Relaxed structures: YLuO3

The Y and Lu atoms of YLuO3 were arranged in different patterns on the sites that they share. All patterns used one cell of 15 atoms with 6 of these sites, and the atoms and the lattice relaxed.

YLuO3 (P3m1), P3m1 order with 33% unlike pairs, relaxed in PBE (VASP):
{"group": "P3m1", "cell": {"a": 3.637, "c": 17.59}, "sites": [["Lu", "1a", 0, 0, 0.5819], ["Lu", "1a", 0, 0, 0.9152], ["Lu", "1c", "2/3", "1/3", 0.418], ["O", "1a", 0, 0, 0.1181], ["O", "1a", 0, 0, 0.4523], ["O", "1a", 0, 0, 0.7849], ["O", "1b", "1/3", "2/3", 0.3364], ["O", "1b", "1/3", "2/3", 0.6654], ["O", "1b", "1/3", "2/3", 0.9986], ["O", "1c", "2/3", "1/3", 0.2164], ["O", "1c", "2/3", "1/3", 0.549], ["O", "1c", "2/3", "1/3", 0.8823], ["Y", "1a", 0, 0, 0.2514], ["Y", "1c", "2/3", "1/3", 0.0817], ["Y", "1c", "2/3", "1/3", 0.7484]]}

YLuO3 (P3m1), P3m1 order with 50% unlike pairs, relaxed in PBE (VASP):
{"group": "P3m1", "cell": {"a": 3.638, "c": 5.864}, "sites": [["Lu", "1b", "1/3", "2/3", 0.7478], ["O", "1a", 0, 0, 0.6537], ["O", "1b", "1/3", "2/3", 0.3607], ["O", "1c", "2/3", "1/3", 0.0039], ["Y", "1a", 0, 0, 0.2473]]}

YLuO3 (P3m1), P3m1 order with 17% unlike pairs, relaxed in PBE (VASP):
{"group": "P3m1", "cell": {"a": 3.637, "c": 17.591}, "sites": [["Lu", "1a", 0, 0, 0.5844], ["Lu", "1a", 0, 0, 0.9126], ["Lu", "1c", "2/3", "1/3", 0.7486], ["O", "1a", 0, 0, 0.1155], ["O", "1a", 0, 0, 0.454], ["O", "1a", 0, 0, 0.783], ["O", "1b", "1/3", "2/3", 0.3342], ["O", "1b", "1/3", "2/3", 0.6675], ["O", "1b", "1/3", "2/3", 0.996], ["O", "1c", "2/3", "1/3", 0.2139], ["O", "1c", "2/3", "1/3", 0.5514], ["O", "1c", "2/3", "1/3", 0.8797], ["Y", "1a", 0, 0, 0.2488], ["Y", "1c", "2/3", "1/3", 0.0791], ["Y", "1c", "2/3", "1/3", 0.4176]]}
